Relaxed structures from a DFT study of P on N's site in Si2ON2 (Cmc21)

They can include metastable forms and reference structures, such as a clean host or a free molecule. Learned potentials proposed many of the starting structures, and made any amorphous part.

A periodic cell (N31O16PSi32, charge -2), relaxed in r2SCAN:
80
Lattice="8.8846 -5.5009 0 -8.8846 -5.5009 0 0 -5.5009 -9.712" pbc="T T T"
Si -2.845 -12.98 -9.679
Si -1.585 -10.2 -9.699
Si 7.352 -10.23 -9.685
Si -2.805 -7.407 -9.675
O 0.037 -15.299 -9.605
O -4.414 -12.634 -9.469
O 4.493 -12.542 -9.534
O -0.004 -9.872 -9.486
N 2.623 -14.404 -9.112
N -6.958 -11.692 -9.033
N 1.98 -11.66 -9.01
N 2.509 -8.916 -8.998
N -2.46 -14.48 -8.928
N -1.919 -11.721 -8.942
N 6.976 -11.696 -8.905
N -2.502 -8.96 -8.948
Si -5.942 -8.98 -7.417
Si -1.528 -11.877 -7.275
Si 1.635 -11.782 -7.331
Si 6.058 -9.154 -7.254
Si -2.855 -9.111 -7.274
Si 2.865 -9.006 -7.317
Si 0.995 -6.613 -7.321
Si -1.27 -6.474 -7.152
O 0.067 -12.137 -7.061
O -4.436 -9.475 -7.05
O 4.441 -9.328 -7.041
P -7.707 -9.971 -6.801
N 2.669 -12.944 -6.614
N 1.944 -10.267 -6.576
N 2.371 -7.534 -6.586
N -2.423 -13.127 -6.518
N -1.941 -10.374 -6.523
N -2.494 -7.627 -6.528
N -1.932 -4.89 -6.483
O -0.136 -6.673 -5.856
Si -1.569 -10.225 -4.851
Si 1.59 -10.153 -4.899
Si -2.851 -7.481 -4.858
Si 5.988 -7.465 -4.873
Si -5.997 -7.429 -4.906
Si 2.804 -7.362 -4.937
O 4.409 -7.094 -4.751
Si -1.608 -4.753 -4.798
Si 1.375 -4.626 -4.723
O 0.007 -9.932 -4.617
O -4.431 -7.228 -4.588
N 2.004 -11.657 -4.155
O -0.143 -4.376 -4.152
N -1.976 -11.727 -4.093
N -2.454 -8.978 -4.08
N 6.309 -8.967 -4.1
N -6.457 -8.893 -4.11
N 2.471 -8.882 -4.147
N 1.987 -6.117 -4.09
N -2.09 -6.208 -4.017
Si 2.858 -9.039 -2.478
Si -7.271 -6.311 -2.477
Si 1.563 -6.292 -2.453
Si 2.877 -3.551 -2.461
Si -2.849 -9.127 -2.414
Si -1.602 -6.361 -2.403
Si 7.329 -6.368 -2.429
Si -2.877 -3.597 -2.417
O 0.036 -12.159 -2.263
O -4.44 -9.429 -2.234
O 4.422 -9.362 -2.189
O -0.007 -6.646 -2.196
N -1.957 -10.379 -1.655
N 1.954 -10.294 -1.746
N -6.33 -7.538 -1.717
N 2.516 -7.518 -1.737
N 1.933 -4.779 -1.697
N -2.463 -7.636 -1.633
N 6.449 -7.616 -1.648
N -1.998 -4.862 -1.639
Si 2.929 -7.376 -0.085
Si -7.264 -4.688 -0.043
Si 1.579 -4.645 -0.028
Si 2.872 -1.879 -0.019

A periodic cell (N31O16PSi32, charge -3, atomic moments summing to 0.3 μB), relaxed in r2SCAN:
80
Lattice="8.8846 -5.5009 0 -8.8846 -5.5009 0 0 -5.5009 -9.712" pbc="T T T"
Si 1.637 -10.146 -9.698
O 0.032 -15.317 -9.612
O -4.401 -12.58 -9.479
O 4.481 -12.526 -9.536
O 0.036 -9.842 -9.513
N 2.609 -14.37 -9.082
N -2.452 -14.395 -8.989
N -6.932 -11.671 -9.036
N 6.938 -11.643 -9.005
N -1.914 -11.657 -8.944
N 1.994 -11.653 -8.94
N -2.467 -8.889 -8.949
N 2.513 -8.874 -8.937
Si -5.982 -8.98 -7.375
Si 1.426 -6.422 -7.388
Si -1.529 -11.814 -7.283
Si 1.642 -11.775 -7.279
Si -2.872 -9.06 -7.282
Si 6.07 -9.072 -7.314
Si 2.903 -9.007 -7.276
O -0.095 -7.057 -7.306
Si -1.585 -6.368 -7.323
O -4.441 -9.448 -7.081
O 4.479 -9.335 -7.069
O 0.057 -12.077 -7.032
P -7.714 -9.955 -6.67
N 2.64 -12.955 -6.556
N 6.943 -10.351 -6.597
N 2.497 -7.506 -6.554
N -2.437 -13.069 -6.541
N -1.929 -10.299 -6.538
N 1.975 -10.253 -6.542
N -2.584 -7.54 -6.53
Si -1.547 -10.158 -4.866
Si 1.621 -10.132 -4.866
Si 6.032 -7.448 -4.865
Si 2.832 -7.309 -4.864
Si -1.348 -4.667 -4.93
Si -6.074 -7.494 -4.833
Si -2.882 -7.389 -4.827
O 4.454 -7.075 -4.679
O 0.032 -9.855 -4.639
O -4.481 -7.251 -4.531
Si 0.876 -4.623 -4.52
N -1.932 -11.675 -4.127
N 1.98 -11.646 -4.125
N 6.407 -8.954 -4.13
N -2.432 -8.91 -4.122
N 2.521 -8.879 -4.14
N -1.966 -6.157 -4.1
N 1.878 -6.154 -4.114
N -6.63 -8.909 -4.029
O 0.162 -4.958 -2.951
Si -2.835 -9.005 -2.455
Si 2.874 -8.982 -2.46
Si 7.331 -6.308 -2.456
Si -1.368 -6.224 -2.471
Si 1.402 -6.199 -2.452
Si -2.846 -3.592 -2.466
Si -7.266 -6.295 -2.449
Si 2.863 -3.575 -2.447
O -4.416 -9.328 -2.311
O 0.031 -12.087 -2.212
O 4.449 -9.321 -2.216
O 0.007 -6.995 -1.914
N -1.963 -10.304 -1.707
N 2 -10.281 -1.718
N 6.443 -7.572 -1.702
N -6.358 -7.544 -1.682
N -2.474 -7.506 -1.715
N 2.512 -7.478 -1.746
N 2.172 -4.852 -1.555
N -2.029 -4.832 -1.613
Si -2.819 -7.382 -0.057
Si 2.902 -7.342 -0.107
Si -7.26 -4.625 -0.041
Si -1.556 -4.648 -0.002
Si 7.337 -4.64 -0.046
Si -2.84 -1.894 -0.043
Si 2.908 -1.891 -0.028

A periodic cell (N31O16PSi32, charge -3, atomic moments summing to 0.5 μB), relaxed in r2SCAN:
80
Lattice="8.8846 -5.5009 0 -8.8846 -5.5009 0 0 -5.5009 -9.712" pbc="T T T"
Si -2.855 -12.974 -9.672
Si -1.555 -10.207 -9.675
Si 1.606 -10.159 -9.708
Si -7.232 -10.136 -9.683
Si -2.796 -7.427 -9.691
Si 2.846 -7.383 -9.68
O -4.426 -12.623 -9.471
O 4.533 -12.507 -9.519
O 0.016 -9.877 -9.445
N 2.673 -14.416 -9.032
N 2.01 -11.657 -8.961
N 2.511 -8.912 -8.953
N -2.46 -14.482 -8.929
N -1.919 -11.725 -8.923
N 7.027 -11.698 -8.926
N -6.938 -11.649 -8.901
N -2.481 -8.955 -8.934
Si -1.515 -11.85 -7.251
Si 1.669 -11.767 -7.276
Si -2.936 -9.122 -7.263
Si 2.909 -8.99 -7.271
Si -6.164 -9.12 -7.211
Si 6.096 -9.143 -7.242
Si -1.528 -6.421 -7.233
P -8.394 -9.406 -7.136
O -4.486 -9.426 -7.069
O 4.492 -9.354 -7.07
Si 1.468 -6.101 -7.115
O 0.071 -11.937 -6.994
O -0.02 -6.964 -7.037
N 2.662 -12.931 -6.558
N -2.384 -13.131 -6.494
N -1.993 -10.362 -6.504
N 2.009 -10.249 -6.525
N -2.544 -7.624 -6.501
N 2.556 -7.508 -6.533
N -2.044 -4.963 -6.414
Si 1.536 -4.715 -5.21
Si -1.556 -10.195 -4.852
Si 1.615 -10.125 -4.863
Si -6.031 -7.425 -4.868
Si 2.912 -7.367 -4.876
Si -2.906 -7.478 -4.83
Si 6.083 -7.476 -4.837
Si -1.537 -4.777 -4.775
O 0.017 -9.834 -4.638
O 4.521 -7.154 -4.609
O -4.454 -7.153 -4.513
O 0 -4.594 -4.364
N -1.89 -11.717 -4.09
N 1.976 -11.634 -4.106
N -2.497 -8.987 -4.074
N 6.454 -8.974 -4.065
N -6.508 -8.895 -4.143
N 2.528 -8.895 -4.092
N 2.07 -6.133 -4.087
N -1.999 -6.266 -4.032
Si 1.614 -6.29 -2.474
Si 2.788 -3.552 -2.5
Si -2.916 -9.123 -2.411
Si 2.92 -9.032 -2.423
Si -1.541 -6.396 -2.395
Si -7.249 -6.272 -2.427
Si 7.346 -6.335 -2.414
Si -2.799 -3.607 -2.402
O 0.045 -12.048 -2.186
O -4.504 -9.373 -2.239
O 4.504 -9.343 -2.191
O 0.04 -6.696 -2.189
N 2.085 -10.313 -1.663
N -6.399 -7.553 -1.66
N 2.556 -7.516 -1.681
N 1.921 -4.787 -1.67
N -2.058 -10.391 -1.644
N -2.462 -7.638 -1.627
N 6.514 -7.624 -1.639
N -1.937 -4.884 -1.63
O 0.047 -9.817 -0.148
Si 2.952 -7.403 -0.008
Si 7.37 -4.689 -0.002

A periodic cell (N31O16PSi32, charge -1, atomic moments summing to 0.4 μB), relaxed in r2SCAN:
80
Lattice="8.8846 -5.5009 0 -8.8846 -5.5009 0 0 -5.5009 -9.712" pbc="T T T"
Si 2.859 -12.878 -9.704
Si 1.552 -10.119 -9.702
O -4.435 -12.585 -9.568
O -0.041 -15.337 -9.506
O 4.446 -12.606 -9.49
O -0.034 -9.834 -9.474
N -2.496 -14.481 -9.014
N 2.441 -14.379 -8.957
N -1.929 -11.736 -8.982
N 6.963 -11.738 -8.97
N -6.977 -11.627 -9.018
N -2.548 -8.985 -8.964
N 2.515 -8.902 -8.972
N 1.969 -11.615 -8.943
Si -1.577 -11.902 -7.298
Si 1.592 -11.742 -7.273
Si 3.092 -9.164 -7.347
Si 6.11 -9.183 -7.326
Si -2.927 -9.133 -7.293
Si -6.088 -9.017 -7.28
Si -1.535 -6.408 -7.294
Si 1.566 -6.254 -7.322
O 4.59 -9.798 -7.223
O 0.04 -6.774 -7.058
O 0.026 -12.051 -7.042
O -4.518 -9.385 -7.041
N -2.376 -13.209 -6.559
N -2.033 -10.398 -6.554
N -7.115 -10.19 -6.55
P 3.438 -7.157 -6.617
N 2.513 -12.99 -6.532
N 1.997 -10.228 -6.528
N -2.494 -7.63 -6.545
N -1.835 -4.894 -6.542
Si -1.605 -10.258 -4.891
Si 1.575 -10.099 -4.864
Si -2.859 -7.473 -4.871
Si 5.798 -7.477 -4.867
Si -6.011 -7.375 -4.857
Si -1.595 -4.695 -4.851
Si 1.507 -4.623 -4.845
O -0.028 -9.876 -4.689
O -4.426 -7.114 -4.612
Si 3.026 -7.306 -4.549
O -0.051 -4.312 -4.513
N -1.961 -11.77 -4.162
N 1.974 -11.615 -4.109
N -2.52 -8.997 -4.13
N 6.285 -9.015 -4.12
N -6.426 -8.882 -4.113
N -1.925 -6.238 -4.12
N 2.44 -8.864 -4.05
N 1.89 -6.109 -4.046
O 4.463 -7.062 -3.806
Si -2.897 -9.13 -2.459
Si 7.278 -6.39 -2.491
Si 2.833 -9.041 -2.395
Si -1.605 -6.358 -2.438
Si -7.333 -6.29 -2.449
Si 1.519 -6.274 -2.386
Si -2.928 -3.612 -2.443
Si 2.835 -3.543 -2.439
O -0.015 -12.147 -2.241
O -4.481 -9.394 -2.208
O 4.388 -9.415 -2.107
O -0.036 -6.636 -2.129
N -1.994 -10.389 -1.71
N 1.888 -10.279 -1.689
N -2.497 -7.627 -1.707
N 6.42 -7.636 -1.671
N -6.413 -7.531 -1.689
N -2.007 -4.863 -1.679
N 1.903 -4.763 -1.659
N 2.442 -7.529 -1.643
Si -2.865 -7.466 -0.032
Si -1.603 -4.71 -0.013
Si 7.289 -4.727 -0.048
Si -7.351 -4.623 -0.026
Si -2.868 -1.965 -0.016
Si 2.859 -1.879 -0.017

A periodic cell (N31O16PSi32, charge +2), relaxed in HSE06:
80
Lattice="8.8846 -5.5009 0 -8.8846 -5.5009 0 0 -5.5009 -9.712" pbc="T T T"
Si -2.822 -12.941 -9.681
Si -1.564 -10.178 -9.706
Si 7.372 -10.163 -9.702
Si -2.813 -7.398 -9.69
O 0.072 -15.342 -9.51
O 4.498 -12.534 -9.465
O -4.401 -12.647 -9.419
O 0.014 -9.875 -9.447
N 2.683 -14.456 -9.164
N -6.892 -11.694 -9.016
N 1.986 -11.719 -8.988
N 2.485 -8.938 -8.956
N -2.409 -14.431 -8.911
N -1.951 -11.669 -8.932
N 7.002 -11.665 -8.913
N -2.448 -8.911 -8.94
Si -5.823 -9.106 -7.536
Si 1.511 -6.691 -7.508
Si -1.586 -11.827 -7.268
Si 1.534 -11.841 -7.35
Si 2.941 -9.161 -7.31
Si -2.764 -9.079 -7.276
Si 6.067 -9.065 -7.252
Si -1.59 -6.274 -7.237
O -0.005 -12.15 -7.052
O 4.495 -9.43 -7.059
O -4.366 -9.428 -7.03
O 0.058 -6.442 -6.975
P -7.806 -9.31 -6.686
N -6.584 -7.798 -6.554
N 2.497 -7.627 -6.557
N -2.49 -13.061 -6.495
N 2.02 -10.404 -6.547
N -1.91 -10.324 -6.5
N -2.399 -7.584 -6.505
N 6.95 -10.303 -6.438
Si 1.603 -10.211 -4.873
Si 2.849 -7.41 -4.86
Si -1.545 -10.19 -4.826
Si -6.034 -7.506 -4.841
Si -2.865 -7.464 -4.847
Si 5.976 -7.396 -4.833
O -4.469 -7.196 -4.826
O 4.4 -7.016 -4.668
Si -1.686 -4.673 -4.735
O 0.039 -9.883 -4.632
Si 1.38 -4.601 -4.643
N 1.871 -6.18 -4.159
O -0.162 -4.396 -4.201
N -1.949 -11.688 -4.075
N 1.967 -11.732 -4.137
N -2.469 -8.946 -4.073
N 2.525 -8.947 -4.147
N 6.275 -8.909 -4.067
N -6.405 -8.957 -4.031
N -2.067 -6.193 -4.043
Si 2.891 -9.087 -2.47
Si -7.297 -6.368 -2.458
Si 1.534 -6.341 -2.459
Si -2.835 -9.103 -2.398
Si -1.6 -6.341 -2.397
Si 7.34 -6.344 -2.415
Si -2.886 -3.567 -2.38
Si 2.917 -3.614 -2.387
O 0.028 -12.193 -2.198
O -4.408 -9.442 -2.159
O -0.021 -6.671 -2.188
O 4.435 -9.391 -2.124
N 2.519 -7.552 -1.756
N 1.964 -10.346 -1.748
N -6.345 -7.587 -1.682
N 1.954 -4.847 -1.679
N -1.906 -10.338 -1.648
N -2.483 -7.599 -1.635
N 6.425 -7.571 -1.639
N -1.964 -4.827 -1.65
Si 2.959 -7.382 -0.116
Si -7.267 -4.664 -0.095
Si 1.568 -4.697 -0.018
Si 2.951 -1.965 -0.042

A periodic cell (N31O16PSi32, charge +1, net moment 1 μB), relaxed in HSE06:
80
Lattice="8.8846 -5.5009 0 -8.8846 -5.5009 0 0 -5.5009 -9.712" pbc="T T T"
Si -2.815 -12.934 -9.687
Si -1.566 -10.168 -9.709
Si 7.345 -10.188 -9.697
O 4.458 -12.564 -9.49
O 0.007 -9.809 -9.49
O 0.042 -15.377 -9.43
O -4.387 -12.603 -9.447
N 2.564 -14.389 -9.067
N -6.94 -11.729 -9.051
N 1.961 -11.648 -8.995
N 2.532 -8.912 -8.969
N -2.429 -14.437 -8.929
N -1.897 -11.683 -8.941
N 6.91 -11.673 -8.938
N -2.496 -8.932 -8.939
Si 1.401 -6.642 -7.485
Si -5.882 -8.896 -7.428
Si -1.524 -11.843 -7.271
Si 1.61 -11.77 -7.317
Si -2.856 -9.116 -7.271
Si 2.952 -9.085 -7.301
Si 6.1 -9.101 -7.262
Si -1.623 -6.412 -7.281
O -0.123 -7.071 -7.214
O -4.443 -9.486 -7.051
O 0.059 -12.156 -7.033
O 4.516 -9.422 -7.03
P -7.502 -10.121 -6.685
N 2.627 -12.96 -6.579
N 1.965 -10.274 -6.555
N 2.509 -7.562 -6.57
N -2.432 -13.096 -6.507
N -1.93 -10.343 -6.513
N -2.597 -7.589 -6.506
N -1.817 -4.857 -6.495
Si 1.583 -10.146 -4.88
Si -5.999 -7.395 -4.865
Si 2.849 -7.376 -4.881
Si 5.99 -7.419 -4.856
Si -1.557 -10.2 -4.84
Si -2.888 -7.467 -4.818
Si -1.644 -4.693 -4.772
O 4.419 -7.025 -4.682
O 0.012 -9.854 -4.625
Si 1.394 -4.592 -4.551
O -4.444 -7.141 -4.529
O -0.15 -4.304 -4.211
N -1.935 -11.711 -4.087
N 1.959 -11.659 -4.131
N -2.479 -8.966 -4.08
N 6.262 -8.954 -4.107
N -6.406 -8.889 -4.075
N 2.5 -8.893 -4.13
N -1.971 -6.222 -4.075
N 1.9 -6.159 -4.094
Si 2.865 -9.057 -2.458
Si -7.288 -6.324 -2.453
Si -2.831 -9.111 -2.405
Si 7.345 -6.359 -2.421
Si -1.581 -6.344 -2.402
Si 1.556 -6.32 -2.414
Si -2.9 -3.588 -2.41
Si 2.929 -3.559 -2.42
O 0.036 -12.185 -2.196
O -4.407 -9.44 -2.176
O -0.005 -6.64 -2.152
O 4.417 -9.386 -2.146
N -1.902 -10.349 -1.655
N 1.935 -10.301 -1.712
N 6.416 -7.593 -1.663
N -6.311 -7.543 -1.707
N 2.515 -7.537 -1.721
N -1.983 -4.838 -1.657
N 1.948 -4.789 -1.699
N -2.464 -7.606 -1.646
Si 2.897 -7.359 -0.076
Si -7.279 -4.672 -0.041
Si 1.574 -4.634 -0.023
Si -2.86 -1.924 -0.002
Si 2.948 -1.925 -0.048

A periodic cell (N31O16PSi32), relaxed in HSE06:
80
Lattice="8.8846 -5.5009 0 -8.8846 -5.5009 0 0 -5.5009 -9.712" pbc="T T T"
Si -2.828 -12.953 -9.68
Si -1.568 -10.187 -9.698
Si 7.345 -10.196 -9.706
Si -2.842 -7.431 -9.706
O 0.035 -15.345 -9.559
O -4.4 -12.615 -9.454
O 4.482 -12.544 -9.509
O 0.003 -9.836 -9.48
N 2.6 -14.395 -9.072
N -6.941 -11.702 -9.028
N 1.979 -11.649 -8.989
N 2.521 -8.909 -8.972
N -2.439 -14.458 -8.92
N -1.905 -11.703 -8.933
N 6.944 -11.687 -8.933
N -2.5 -8.947 -8.935
Si -5.942 -8.959 -7.385
Si 1.425 -6.476 -7.4
Si -1.514 -11.858 -7.265
Si 1.635 -11.77 -7.309
Si -2.88 -9.133 -7.267
Si 2.92 -9.042 -7.299
Si -1.603 -6.423 -7.264
Si 6.08 -9.121 -7.25
O -0.092 -7.035 -7.165
O 0.073 -12.132 -7.033
O -4.456 -9.499 -7.041
O 4.487 -9.383 -7.033
P -7.74 -9.937 -6.766
N 2.667 -12.942 -6.583
N 1.959 -10.256 -6.554
N 2.513 -7.522 -6.565
N -2.413 -13.117 -6.501
N -1.939 -10.359 -6.511
N -2.585 -7.612 -6.504
N -1.9 -4.894 -6.468
Si 1.587 -10.137 -4.88
Si -5.999 -7.4 -4.871
Si 2.865 -7.364 -4.885
Si 6.01 -7.438 -4.851
Si -1.556 -10.207 -4.841
Si -2.892 -7.478 -4.82
Si -1.626 -4.717 -4.764
O 4.444 -7.045 -4.669
Si 1.412 -4.606 -4.673
O 0.011 -9.852 -4.619
O -4.443 -7.149 -4.514
O -0.132 -4.378 -4.192
N -1.923 -11.721 -4.088
N 1.966 -11.65 -4.134
N -2.488 -8.98 -4.08
N 6.294 -8.964 -4.093
N -6.429 -8.885 -4.085
N 2.506 -8.885 -4.131
N -1.977 -6.243 -4.062
N 1.932 -6.147 -4.099
Si 2.876 -9.043 -2.458
Si -7.28 -6.308 -2.456
Si -2.856 -9.12 -2.407
Si -1.572 -6.364 -2.397
Si 7.345 -6.361 -2.42
Si 1.566 -6.304 -2.429
Si -2.881 -3.598 -2.404
Si 2.893 -3.552 -2.433
O 0.04 -12.154 -2.198
O -4.435 -9.423 -2.19
O 4.432 -9.373 -2.154
O 0.007 -6.654 -2.158
N -1.951 -10.369 -1.655
N 1.965 -10.296 -1.716
N 6.445 -7.61 -1.654
N -6.331 -7.537 -1.7
N 2.525 -7.524 -1.719
N 1.942 -4.785 -1.689
N -2.462 -7.624 -1.637
N -1.983 -4.86 -1.646
Si 2.917 -7.367 -0.065
Si -7.268 -4.655 -0.041
Si 1.578 -4.64 -0.015
Si 2.917 -1.912 -0.032

A periodic cell (N31O16PSi32, charge -1, net moment 1 μB), relaxed in HSE06:
80
Lattice="8.8846 -5.5009 0 -8.8846 -5.5009 0 0 -5.5009 -9.712" pbc="T T T"
Si 1.583 -10.128 -9.704
Si 2.892 -7.369 -9.701
O -0.007 -15.343 -9.568
O -4.407 -12.591 -9.478
O 4.484 -12.592 -9.512
O -0.003 -9.861 -9.495
N -2.508 -14.484 -8.98
N 2.529 -14.372 -9.016
N -6.95 -11.651 -8.967
N -1.899 -11.733 -8.962
N 6.933 -11.728 -9.013
N 2.007 -11.625 -8.955
N -2.516 -8.985 -8.968
N 2.468 -8.862 -8.941
Si -1.518 -11.882 -7.292
Si 1.643 -11.767 -7.28
Si -2.908 -9.157 -7.294
Si 6.02 -9.151 -7.297
Si -6.008 -9 -7.325
Si 2.852 -8.993 -7.272
Si -1.666 -6.432 -7.325
Si 1.35 -6.419 -7.347
O -0.147 -7.044 -7.231
O -4.483 -9.516 -7.066
O 0.073 -12.129 -7.046
O 4.418 -9.296 -7.046
N -2.406 -13.15 -6.551
N 6.816 -10.459 -6.559
P 1.006 -4.408 -6.618
N 2.665 -12.941 -6.547
N -1.956 -10.382 -6.542
N 1.935 -10.243 -6.53
N -2.602 -7.646 -6.541
N 2.442 -7.482 -6.525
Si -1.583 -10.223 -4.87
Si 1.57 -10.127 -4.856
Si 6.048 -7.508 -4.89
Si -2.847 -7.445 -4.851
Si 2.868 -7.352 -4.862
Si -1.354 -4.728 -4.87
Si -5.951 -7.374 -4.844
O 4.471 -7.132 -4.694
O -0.015 -9.872 -4.619
O -4.393 -7.07 -4.521
Si 1.419 -4.558 -4.544
N 6.41 -9.017 -4.161
N -1.928 -11.744 -4.128
N 1.989 -11.63 -4.108
N -2.512 -8.985 -4.117
N 2.464 -8.864 -4.106
N -1.849 -6.26 -4.12
N -6.338 -8.856 -4.042
N 2.01 -6.114 -4.047
O -0.019 -4.324 -3.815
Si 7.338 -6.378 -2.458
Si -2.836 -3.638 -2.492
Si -2.837 -9.107 -2.437
Si 2.89 -9.041 -2.447
Si -1.514 -6.36 -2.445
Si -7.279 -6.292 -2.436
Si 1.607 -6.291 -2.395
Si 2.923 -3.522 -2.385
O 0.038 -12.137 -2.213
O 4.457 -9.389 -2.246
O -4.406 -9.379 -2.133
O 0.053 -6.661 -2.112
N -1.951 -10.379 -1.703
N 1.974 -10.284 -1.683
N -2.429 -7.616 -1.677
N 6.442 -7.641 -1.708
N -6.35 -7.515 -1.656
N 2.549 -7.53 -1.687
N -1.983 -4.887 -1.67
N 2.003 -4.78 -1.643
Si -2.839 -7.461 -0.013
Si 2.909 -7.372 -0.027
Si -1.574 -4.715 -0.016
Si 7.307 -4.715 -0.031
Si -7.302 -4.63 -0.012
Si -2.847 -1.977 -0.048

A periodic cell (N31O16PSi32, charge -2), relaxed in HSE06:
80
Lattice="8.8846 -5.5009 0 -8.8846 -5.5009 0 0 -5.5009 -9.712" pbc="T T T"
Si -2.887 -12.977 -9.658
Si -1.615 -10.223 -9.678
Si -7.304 -10.137 -9.666
Si 2.828 -7.39 -9.659
Si 7.264 -10.256 -9.633
O -4.465 -12.667 -9.459
O -0.033 -9.901 -9.505
Si -3.118 -7.479 -9.523
O -0.028 -15.416 -9.436
N 2.504 -14.319 -9.055
N 1.942 -11.65 -8.965
N -1.963 -11.743 -8.915
N 6.813 -11.727 -8.862
N -2.489 -9.009 -8.925
N 6.367 -8.978 -8.891
N 2.412 -8.901 -8.93
N -6.884 -11.596 -8.843
O -4.2 -7.732 -7.961
Si -5.519 -8.634 -7.545
Si 1.523 -11.844 -7.304
Si 2.789 -9.069 -7.262
Si -1.583 -11.868 -7.238
Si -2.922 -9.125 -7.231
Si 5.96 -9.122 -7.228
Si -1.593 -6.382 -7.223
O -0.017 -12.278 -7.087
O 0.013 -6.527 -7.101
Si 1.61 -6.195 -7.117
O 4.367 -9.398 -7.035
N 2.419 -13.072 -6.539
N -1.776 -10.352 -6.494
N 6.829 -10.386 -6.462
P -4.681 -10.272 -6.542
N 1.855 -10.325 -6.531
N 2.455 -7.577 -6.475
N 6.377 -7.621 -6.466
N -2.26 -7.707 -6.385
Si 1.588 -4.799 -5.029
Si -6.043 -7.518 -4.887
Si -1.554 -10.235 -4.81
Si 1.558 -10.243 -4.838
Si -2.855 -7.525 -4.819
Si 2.873 -7.487 -4.818
Si 6.023 -7.481 -4.787
Si -1.605 -4.736 -4.815
O -4.454 -7.231 -4.66
O -0.005 -4.475 -4.723
O 0.012 -9.944 -4.474
O 4.442 -7.26 -4.508
N 1.973 -11.742 -4.086
N -6.511 -8.987 -4.117
N 2.483 -9.006 -4.105
N 1.957 -6.225 -4.108
N -1.978 -11.729 -4.026
N -2.457 -8.997 -4.014
N 6.431 -8.974 -4.019
N -2.043 -6.217 -4.043
Si 1.487 -6.322 -2.478
Si 2.807 -3.603 -2.452
Si -2.898 -9.152 -2.375
Si 2.813 -9.11 -2.425
Si -7.333 -6.356 -2.415
Si -1.669 -6.369 -2.39
Si 7.262 -6.409 -2.335
Si -2.888 -3.586 -2.347
O -0.018 -12.155 -2.177
O -4.496 -9.406 -2.218
O 4.395 -9.36 -2.174
O -0.081 -6.604 -2.226
N 2.282 -7.626 -1.753
N 1.912 -4.846 -1.674
N -2.01 -10.392 -1.589
N 1.936 -10.364 -1.638
N -6.434 -7.598 -1.634
N -2.516 -7.646 -1.614
N -2.056 -4.899 -1.614
N 6.436 -7.659 -1.541
O 4.341 -6.872 -0.408
Si 2.812 -7.332 -0.161
Si 1.54 -4.659 -0.006

A periodic cell (N31O16PSi32, charge -3, net moment 1 μB), relaxed in HSE06:
80
Lattice="8.8846 -5.5009 0 -8.8846 -5.5009 0 0 -5.5009 -9.712" pbc="T T T"
Si -7.299 -10.174 -9.655
Si -1.612 -10.226 -9.668
Si 1.553 -10.182 -9.704
Si 2.837 -7.436 -9.709
Si -2.882 -12.989 -9.646
Si 7.272 -10.262 -9.625
O -0.029 -15.401 -9.47
O -4.459 -12.693 -9.465
O -0.025 -9.926 -9.5
Si -3.123 -7.479 -9.499
N 2.545 -14.351 -9.083
N -6.933 -11.7 -8.987
N 1.947 -11.677 -8.958
N -1.963 -11.747 -8.906
N -2.471 -9.004 -8.912
N 6.374 -8.986 -8.875
N 2.441 -8.933 -8.942
N 6.81 -11.724 -8.845
O -4.213 -7.758 -7.967
Si -5.544 -8.685 -7.544
Si 1.54 -11.841 -7.294
Si 2.776 -9.005 -7.256
Si -1.576 -11.865 -7.228
Si -2.932 -9.122 -7.223
Si 5.958 -9.12 -7.211
Si -1.568 -6.377 -7.207
Si 1.611 -6.006 -7.211
O -0.007 -12.267 -7.081
O 0.023 -6.529 -7.093
O 4.36 -9.362 -7.018
N 2.425 -13.08 -6.537
P -4.655 -10.267 -6.502
N -1.763 -10.347 -6.489
N 1.861 -10.305 -6.537
N 6.384 -7.617 -6.454
N 2.443 -7.494 -6.51
N 6.827 -10.382 -6.44
N -2.267 -7.698 -6.38
Si 1.566 -4.796 -4.985
Si -6.044 -7.536 -4.881
Si -1.552 -10.239 -4.806
Si 1.566 -10.235 -4.843
Si -2.858 -7.53 -4.814
Si 5.996 -7.474 -4.781
Si 2.838 -7.446 -4.848
Si -1.616 -4.731 -4.787
O -4.454 -7.236 -4.645
O -0.036 -4.464 -4.609
O 0.015 -9.956 -4.469
O 4.419 -7.241 -4.514
N 1.979 -11.738 -4.099
N -6.513 -8.981 -4.085
N 2.477 -8.984 -4.123
N 1.929 -6.234 -4.058
N -1.988 -11.731 -4.019
N -2.444 -8.996 -4.003
N 6.393 -8.97 -4.011
N -2.057 -6.221 -4.024
Si 2.821 -3.622 -2.452
Si -2.89 -9.165 -2.368
Si 2.794 -9.105 -2.438
Si -7.32 -6.362 -2.423
Si -1.678 -6.372 -2.375
Si 1.476 -6.331 -2.446
Si 7.27 -6.42 -2.33
Si -2.904 -3.583 -2.336
O -0.01 -12.181 -2.193
O -4.482 -9.442 -2.213
O 4.38 -9.352 -2.172
O -0.094 -6.602 -2.175
N 1.92 -10.359 -1.663
N -6.397 -7.613 -1.678
N 2.275 -7.634 -1.736
N 1.92 -4.854 -1.657
N -2.003 -10.405 -1.583
N -2.515 -7.658 -1.603
N -2.073 -4.901 -1.601
N 6.439 -7.663 -1.529
O 4.35 -6.858 -0.407
Si 2.83 -7.354 -0.155
